SnTi2S5Se (Cm)

This crystal was derived from SnPt2S5Se (Cm; itself made from PtS2 by substitution) by replacing Pt by Ti.

How was it computed?
Structure relaxed by r2SCAN+rVV10 in our DFT code. Also run on that structure: the hybrid HSE06 (our DFT code) and revTPSS (VASP). Relaxed separately: rVV10 (our DFT code).

Computing times, on virtual CPUs of a shared AMD EPYC server
Method | k-points | One run
r2SCAN+rVV10 (our DFT code) | 7×7×3 | 1.7 min on 1 CPU
rVV10 (our DFT code) | 7×7×3 | 57 s on 1 CPU
revTPSS (VASP) | 7×7×3 | not given
HSE06 (our DFT code) | 4×4×2 | 98 s on 1 CPU
One run is the wall time to compute the 9-atom cell from scratch, at fixed geometry with those k-points, plus any analysis of its bands, orbitals and charges, which differs between methods.

The formation energy's elemental references include the S8 molecule.

Where are the atoms?
The crystal is monoclinic, Cm (No. 8), with a = 13.405 Å, b = 3.533 Å, c = 8.444 Å, β = 105.5°. Its sites are S 2a (0.7999, 0, 0.849), 2a (0.1989, 0, 0.147), 2a (0.8584, 0, 0.485), 2a (0.1452, 0, 0.515), 2a (0.5161, 0, 0.792); Se 2a (0.4784, 0, 0.215); Sn 2a (0.9997, 0, 0.996); Ti 2a (0.6848, 0, 0.335), 2a (0.3187, 0, 0.665). Sn has 4 S at 2.51 to 2.63 and 2 Se at 2.63 Å.

What is known of its stability?
At 0 K, r2SCAN+rVV10 finds no imaginary vibration at the zone centre.

What does the calculation predict?
Property | Method and value
Band gap (eV) | r2SCAN+rVV10 gives 0.46, HSE06 gives 0.89, rVV10 gives 0.25, revTPSS gives 0.31
Formation energy (eV/atom) | r2SCAN+rVV10 gives −1.187, rVV10 gives −1.045
Volume per atom (Å³) | r2SCAN+rVV10 gives 21.41, rVV10 gives 21.88
Bulk modulus (GPa) | rVV10 gives 37
Harmonic-mean hole mass (m_e) | r2SCAN+rVV10 gives 0.49
Shear modulus (GPa) | rVV10 gives 21
Highest TO phonon at Γ (cm⁻¹) | r2SCAN+rVV10 gives 382, rVV10 gives 362

In r2SCAN+rVV10 the gap is indirect; the valence edge is mainly Se p and S p.